HfZr5S2Se10 (P1)

This crystal was derived from Zr3SSe5 (P31m; itself made from ZrSe2 by substitution) by replacing 16.7% of the Zr by Hf in an ordered pattern.

We optimised the atoms and lattice with plane-wave HSE06+D3 in VASP. For comparison we relaxed it with r2SCAN+D3(BJ) (VASP).

Computing times, on virtual CPUs of a shared Intel Xeon server
Method | k-points | One run
HSE06+D3 (VASP) | 2×2×2 | 12 min on 16 CPUs
r2SCAN+D3(BJ) (VASP) | 4×4×4 | 4.7 min on 12 CPUs
mTASK (VASP) | 4×4×4 | 10 min on 6 CPUs
B3LYP (VASP) | 2×2×2 | 7.4 min on 16 CPUs
G0W0@r2SCAN (VASP) | 2×2×2 | 55 min on 16 CPUs
evGW0@r2SCAN (VASP) | 2×1×1 | 8.2 min on 16 CPUs
One run is the wall time to compute the 18-atom cell from scratch, at fixed geometry with those k-points, plus any analysis of its bands, orbitals and charges, which differs between methods. Semilocal runs correct the energies, forces and stresses of HSE06+D3 (VASP) for a coarse k-mesh, and a single run's time leaves them out.

The formation energy's elemental references include the S8 molecule. HSE06+D3 (VASP): In tests on layered crystals, this functional mostly had a layer's own lattice within 1%, but put the layers 2 to 3% too far apart. The HSE06+D3 k-mesh is coarse, which can put its gap about 0.1 eV off.

The crystal is triclinic (P1). Its primitive cell in extended XYZ format, in Å:
18
Lattice="6.4908 -0.0006 -0.0002 -3.2461 5.6222 6.2888 -3.2452 -5.619 6.2862" pbc="T T T"
S -0.001 0.003 1.412
S -0.01 -0.021 7.692
Se -2.155 3.735 4.731
Se 1.072 -1.885 4.732
Se 1.089 1.886 4.731
Se -2.15 -3.717 4.734
Se -3.224 -1.871 7.874
Se -0.003 3.748 7.883
Se -2.173 -0.014 4.734
Se -2.179 0.005 11.017
Se -0.007 -3.726 7.873
Se -3.248 1.872 7.883
Hf -1.069 -1.85 6.308
Zr 2.174 3.767 6.315
Zr 2.176 -3.761 6.313
Zr -1.072 1.853 6.315
Zr 2.142 0.005 0.026
Zr 2.142 -0.003 6.314

Property | Method and value
Band gap (eV) | HSE06+D3 gives 1.15, r2SCAN+D3(BJ) gives 0.72
Formation energy (eV/atom) | r2SCAN+D3(BJ) gives −1.625
Volume per atom (Å³) | HSE06+D3 gives 25.49, r2SCAN+D3(BJ) gives 25.03
Harmonic-mean hole mass (m_e) | r2SCAN+D3(BJ) gives 0.60

In HSE06+D3 the gap is direct in this ordered cell; the valence edge is mainly Se p; the conduction edge is mainly Zr d. The self-consistent evGW0@r2SCAN in the program VASP gives a band gap of 1.17 eV. Rev-vdW-DF2 in the program VASP disagrees on the band gap, giving 0.28 eV. The hybrid B3LYP in the program VASP disagrees on the band gap, giving 1.53 eV.